Relaxed structures: Zr3Ge3N8

One point defect at a time was put into Zr3Ge3N8: Ge vacancy (site 2 of 2); Zr vacancy (site 2 of 2); Cu interstitial. The perfect cell has 28 atoms. Its lattice was held, and the atoms relaxed.

A neutral Ge vacancy (site 2 of 2) in Zr3Ge3N8 (C2), 28-atom cell, relaxed in PBE (VASP):
27
Lattice="-4.8779 0 -4.799 5.0313 0 -4.9523 0 -7.5827 0" pbc="T T T"
N -0.708 -0.273 -8.795
N 1.197 -5.514 -8.499
N -1.128 -3.516 -8.358
N 1.543 -1.847 -8.041
Ge -0.266 -1.922 -7.941
Ge 0.407 -5.583 -6.828
N -1.411 -5.77 -6.515
N -1.037 -1.529 -6.163
N 3.778 -5.285 -6.02
N 0.97 -4 -6.029
Zr -1.48 -3.721 -5.763
N -3.618 -3.572 -5.807
N 0.978 -6.838 -5.259
Ge 4.904 -4.434 -4.841
Ge -0.167 -0.852 -4.592
N 1.557 -6.236 -4.333
Zr 1.354 -3.873 -4.078
Zr -3.259 -7.577 -4.036
N -0.761 -3.851 -3.874
N 1.207 -1.727 -3.601
N -1.268 -7.535 -3.44
Zr 2.677 -7.387 -2.641
Zr -2.213 -3.497 -2.334
Ge 0.553 -2.049 -1.797
N -1.225 -2.036 -1.413
Zr -1.028 -7.349 -1.239
N 1.038 -0.252 -1.232

A neutral Cu interstitial in Zr3Ge3N8 (C2), 28-atom cell, relaxed in PBE (VASP):
29
Lattice="-4.8779 0 -4.799 5.0313 0 -4.9523 0 -7.5827 0" pbc="T T T"
N 1.141 -5.453 -8.554
N 1.429 -2.023 -8.292
Ge -0.305 -1.936 -7.786
Zr 2.554 -3.416 -7.322
Ge 0.523 -5.725 -6.778
N 1.345 -7.32 -6.258
N -1.262 -5.821 -6.338
N -1.04 -1.662 -6.097
Zr 3.475 -7.442 -6.022
N 0.953 -4.071 -6.021
Zr -1.524 -3.813 -5.767
Ge 4.99 -4.423 -4.944
Ge 0.024 -0.592 -4.874
Cu 2.855 -1.945 -4.722
Zr 1.412 -3.927 -4.031
Zr -3.434 -7.581 -3.932
N 3.987 -0.309 -3.933
N -0.94 -4.045 -3.795
N 3.705 -3.546 -3.689
N 1.085 -1.716 -3.683
N -1.329 -7.323 -3.513
N 1.247 -5.919 -3.491
Ge -0.53 -5.71 -3.058
Zr 2.499 -7.203 -2.515
Ge 0.542 -1.928 -1.832
N -1.29 -1.962 -1.546
N -1.12 -5.344 -1.258
N 1.224 -3.553 -1.217
N 1.002 -0.27 -1.134
